Relaxed structures: TiSn3SSe7

Biaxial strain was applied to TiSn3SSe7 in the (001) plane. Positive strain is tensile. Indices refer to the conventional cell of the ordered crystal (Pm). The atoms and the rest of the lattice relaxed, so that the only stress is the imposed one.

TiSn3SSe7 (Pm), relaxed in r2SCAN+rVV10 (VASP):
{"group": "Pm", "cell": {"a": 6.547, "b": 3.748, "c": 12.253, "beta": 90.46}, "sites": [["S", "1a", 0.6768, 0, 0.6149], ["Se", "1a", 0.3128, 0, 0.3792], ["Se", "1a", 0.3322, 0, 0.8681], ["Se", "1a", 0.6698, 0, 0.1289], ["Se", "1b", 0.1619, 0.5, 0.6258], ["Se", "1b", 0.1677, 0.5, 0.1278], ["Se", "1b", 0.8295, 0.5, 0.8674], ["Se", "1b", 0.8544, 0.5, 0.3824], ["Sn", "1a", 0.9993, 0, 0.9972], ["Sn", "1b", 0.5, 0.5, 0.9988], ["Sn", "1b", 0.5059, 0.5, 0.4958], ["Ti", "1a", 0.9898, 0, 0.5138]]}

TiSn3SSe7 (Pm), -0.8% biaxial strain in the (001) plane, relaxed in r2SCAN+D3(BJ) (VASP):
{"group": "Pm", "cell": {"a": 6.492, "b": 3.719, "c": 12.308, "beta": 90.47}, "sites": [["S", "1a", 0.6767, 0, 0.6153], ["Se", "1a", 0.3127, 0, 0.3789], ["Se", "1a", 0.3327, 0, 0.8682], ["Se", "1a", 0.6707, 0, 0.1292], ["Se", "1b", 0.1607, 0.5, 0.626], ["Se", "1b", 0.1684, 0.5, 0.1281], ["Se", "1b", 0.8299, 0.5, 0.8674], ["Se", "1b", 0.8531, 0.5, 0.3815], ["Sn", "1a", 0, 0, 0.9973], ["Sn", "1b", 0.5006, 0.5, 0.999], ["Sn", "1b", 0.5047, 0.5, 0.497], ["Ti", "1a", 0.9897, 0, 0.5122]]}

TiSn3SSe7 (Pm), -0.8% biaxial strain in the (001) plane, relaxed in rev-vdW-DF2 (VASP):
{"group": "Pm", "cell": {"a": 6.579, "b": 3.748, "c": 11.993, "beta": 90.16}, "sites": [["S", "1a", 0.6852, 0, 0.6182], ["Se", "1a", 0.3016, 0, 0.374], ["Se", "1a", 0.3345, 0, 0.863], ["Se", "1a", 0.6705, 0, 0.1358], ["Se", "1b", 0.1588, 0.5, 0.6295], ["Se", "1b", 0.1676, 0.5, 0.134], ["Se", "1b", 0.8302, 0.5, 0.8623], ["Se", "1b", 0.8556, 0.5, 0.3774], ["Sn", "1a", 0, 0, 0.9973], ["Sn", "1b", 0.5011, 0.5, 0], ["Sn", "1b", 0.5048, 0.5, 0.4959], ["Ti", "1a", 0.9899, 0, 0.5125]]}

TiSn3SSe7 (Pm), -0.8% biaxial strain in the (001) plane, relaxed in r2SCAN+rVV10 (VASP):
{"group": "Pm", "cell": {"a": 6.494, "b": 3.718, "c": 12.373, "beta": 90.4}, "sites": [["S", "1a", 0.6761, 0, 0.6151], ["Se", "1a", 0.3114, 0, 0.3795], ["Se", "1a", 0.3328, 0, 0.8682], ["Se", "1a", 0.6703, 0, 0.1282], ["Se", "1b", 0.1622, 0.5, 0.6262], ["Se", "1b", 0.1681, 0.5, 0.1271], ["Se", "1b", 0.83, 0.5, 0.8675], ["Se", "1b", 0.8539, 0.5, 0.3826], ["Sn", "1a", 0.9999, 0, 0.9968], ["Sn", "1b", 0.5004, 0.5, 0.9985], ["Sn", "1b", 0.5052, 0.5, 0.4961], ["Ti", "1a", 0.9897, 0, 0.5141]]}

TiSn3SSe7 (Pm), -1.6% biaxial strain in the (001) plane, relaxed in r2SCAN+D3(BJ) (VASP):
{"group": "Pm", "cell": {"a": 6.44, "b": 3.689, "c": 12.4, "beta": 90.43}, "sites": [["S", "1a", 0.6768, 0, 0.6156], ["Se", "1a", 0.3119, 0, 0.3788], ["Se", "1a", 0.3332, 0, 0.8682], ["Se", "1a", 0.6711, 0, 0.1289], ["Se", "1b", 0.1603, 0.5, 0.6263], ["Se", "1b", 0.1688, 0.5, 0.1279], ["Se", "1b", 0.8303, 0.5, 0.8675], ["Se", "1b", 0.852, 0.5, 0.3813], ["Sn", "1a", 0.0005, 0, 0.9972], ["Sn", "1b", 0.5011, 0.5, 0.9989], ["Sn", "1b", 0.5038, 0.5, 0.4978], ["Ti", "1a", 0.9901, 0, 0.5114]]}

TiSn3SSe7 (Pm), -1.6% biaxial strain in the (001) plane, relaxed in rev-vdW-DF2 (VASP):
{"group": "Pm", "cell": {"a": 6.526, "b": 3.718, "c": 12.154, "beta": 90.09}, "sites": [["S", "1a", 0.6838, 0, 0.6181], ["Se", "1a", 0.2997, 0, 0.3744], ["Se", "1a", 0.3353, 0, 0.8636], ["Se", "1a", 0.6711, 0, 0.1346], ["Se", "1b", 0.1595, 0.5, 0.6297], ["Se", "1b", 0.1679, 0.5, 0.1327], ["Se", "1b", 0.8307, 0.5, 0.8629], ["Se", "1b", 0.8555, 0.5, 0.3781], ["Sn", "1a", 0.0007, 0, 0.9968], ["Sn", "1b", 0.5016, 0.5, 0.9997], ["Sn", "1b", 0.5044, 0.5, 0.496], ["Ti", "1a", 0.99, 0, 0.5135]]}

TiSn3SSe7 (Pm), -1.6% biaxial strain in the (001) plane, relaxed in r2SCAN+rVV10 (VASP):
{"group": "Pm", "cell": {"a": 6.442, "b": 3.688, "c": 12.464, "beta": 90.38}, "sites": [["S", "1a", 0.6776, 0, 0.6152], ["Se", "1a", 0.312, 0, 0.3791], ["Se", "1a", 0.3329, 0, 0.8688], ["Se", "1a", 0.6705, 0, 0.1285], ["Se", "1b", 0.1611, 0.5, 0.6259], ["Se", "1b", 0.1683, 0.5, 0.1275], ["Se", "1b", 0.8301, 0.5, 0.8681], ["Se", "1b", 0.8522, 0.5, 0.3816], ["Sn", "1a", 0.0001, 0, 0.9973], ["Sn", "1b", 0.5006, 0.5, 0.999], ["Sn", "1b", 0.5042, 0.5, 0.4978], ["Ti", "1a", 0.9906, 0, 0.5114]]}

TiSn3SSe7 (Pm), -2.4% biaxial strain in the (001) plane, relaxed in r2SCAN+D3(BJ) (VASP):
{"group": "Pm", "cell": {"a": 6.388, "b": 3.659, "c": 12.474, "beta": 90.37}, "sites": [["S", "1a", 0.6773, 0, 0.616], ["Se", "1a", 0.3118, 0, 0.3786], ["Se", "1a", 0.3333, 0, 0.8682], ["Se", "1a", 0.6709, 0, 0.1289], ["Se", "1b", 0.1598, 0.5, 0.6266], ["Se", "1b", 0.169, 0.5, 0.128], ["Se", "1b", 0.8308, 0.5, 0.8676], ["Se", "1b", 0.8512, 0.5, 0.3809], ["Sn", "1a", 0.0007, 0, 0.9974], ["Sn", "1b", 0.5012, 0.5, 0.9988], ["Sn", "1b", 0.5032, 0.5, 0.4988], ["Ti", "1a", 0.9907, 0, 0.5104]]}

TiSn3SSe7 (Pm), -2.4% biaxial strain in the (001) plane, relaxed in rev-vdW-DF2 (VASP):
{"group": "Pm", "cell": {"a": 6.473, "b": 3.687, "c": 12.314, "beta": 90.02}, "sites": [["S", "1a", 0.6822, 0, 0.3821], ["Se", "1a", 0.2984, 0, 0.6249], ["Se", "1a", 0.336, 0, 0.136], ["Se", "1a", 0.6713, 0, 0.8669], ["Se", "1b", 0.16, 0.5, 0.3701], ["Se", "1b", 0.1676, 0.5, 0.8687], ["Se", "1b", 0.8311, 0.5, 0.1368], ["Se", "1b", 0.856, 0.5, 0.6209], ["Sn", "1a", 0.0011, 0, 0.0037], ["Sn", "1b", 0.5017, 0.5, 0.0007], ["Sn", "1b", 0.5042, 0.5, 0.5039], ["Ti", "1a", 0.9905, 0, 0.4855]]}

TiSn3SSe7 (Pm), -2.4% biaxial strain in the (001) plane, relaxed in r2SCAN+rVV10 (VASP):
{"group": "Pm", "cell": {"a": 6.389, "b": 3.658, "c": 12.542, "beta": 90.33}, "sites": [["S", "1a", 0.6776, 0, 0.6156], ["Se", "1a", 0.3115, 0, 0.379], ["Se", "1a", 0.3336, 0, 0.8687], ["Se", "1a", 0.671, 0, 0.1284], ["Se", "1b", 0.16, 0.5, 0.6262], ["Se", "1b", 0.1688, 0.5, 0.1275], ["Se", "1b", 0.8309, 0.5, 0.8681], ["Se", "1b", 0.851, 0.5, 0.3813], ["Sn", "1a", 0.0008, 0, 0.9973], ["Sn", "1b", 0.5012, 0.5, 0.9989], ["Sn", "1b", 0.503, 0.5, 0.4986], ["Ti", "1a", 0.9905, 0, 0.5105]]}

TiSn3SSe7 (Pm), -2.4% biaxial strain in the (001) plane, other dimensions held, relaxed in r2SCAN+D3(BJ) (VASP):
{"group": "Pm", "cell": {"a": 6.388, "b": 3.659, "c": 12.194, "beta": 90.48}, "sites": [["S", "1a", 0.6784, 0, 0.6185], ["Se", "1a", 0.313, 0, 0.3763], ["Se", "1a", 0.3331, 0, 0.8658], ["Se", "1a", 0.6714, 0, 0.1319], ["Se", "1b", 0.1597, 0.5, 0.6286], ["Se", "1b", 0.1685, 0.5, 0.1307], ["Se", "1b", 0.8295, 0.5, 0.8649], ["Se", "1b", 0.8507, 0.5, 0.3781], ["Sn", "1a", 0.0002, 0, 0.9971], ["Sn", "1b", 0.5008, 0.5, 0.9993], ["Sn", "1b", 0.5036, 0.5, 0.4993], ["Ti", "1a", 0.991, 0, 0.5096]]}

TiSn3SSe7 (Pm), -2.4% biaxial strain in the (001) plane, other dimensions held, relaxed in rev-vdW-DF2 (VASP):
{"group": "Pm", "cell": {"a": 6.473, "b": 3.687, "c": 11.849, "beta": 90.16}, "sites": [["S", "1a", 0.6856, 0, 0.6221], ["Se", "1a", 0.3034, 0, 0.3712], ["Se", "1a", 0.3353, 0, 0.8601], ["Se", "1a", 0.6717, 0, 0.1388], ["Se", "1b", 0.1574, 0.5, 0.6324], ["Se", "1b", 0.1675, 0.5, 0.1365], ["Se", "1b", 0.8294, 0.5, 0.8592], ["Se", "1b", 0.8534, 0.5, 0.374], ["Sn", "1a", 0.0003, 0, 0.9965], ["Sn", "1b", 0.5013, 0.5, 0.0004], ["Sn", "1b", 0.5041, 0.5, 0.4985], ["Ti", "1a", 0.9906, 0, 0.5103]]}

TiSn3SSe7 (Pm), -2.4% biaxial strain in the (001) plane, other dimensions held, relaxed in r2SCAN+rVV10 (VASP):
{"group": "Pm", "cell": {"a": 6.389, "b": 3.658, "c": 12.255, "beta": 90.44}, "sites": [["S", "1a", 0.6788, 0, 0.6181], ["Se", "1a", 0.3128, 0, 0.3765], ["Se", "1a", 0.3334, 0, 0.8664], ["Se", "1a", 0.6715, 0, 0.1316], ["Se", "1b", 0.1593, 0.5, 0.628], ["Se", "1b", 0.1688, 0.5, 0.1304], ["Se", "1b", 0.83, 0.5, 0.8655], ["Se", "1b", 0.85, 0.5, 0.3782], ["Sn", "1a", 0.0005, 0, 0.9973], ["Sn", "1b", 0.5011, 0.5, 0.9994], ["Sn", "1b", 0.5031, 0.5, 0.4995], ["Ti", "1a", 0.9907, 0, 0.509]]}
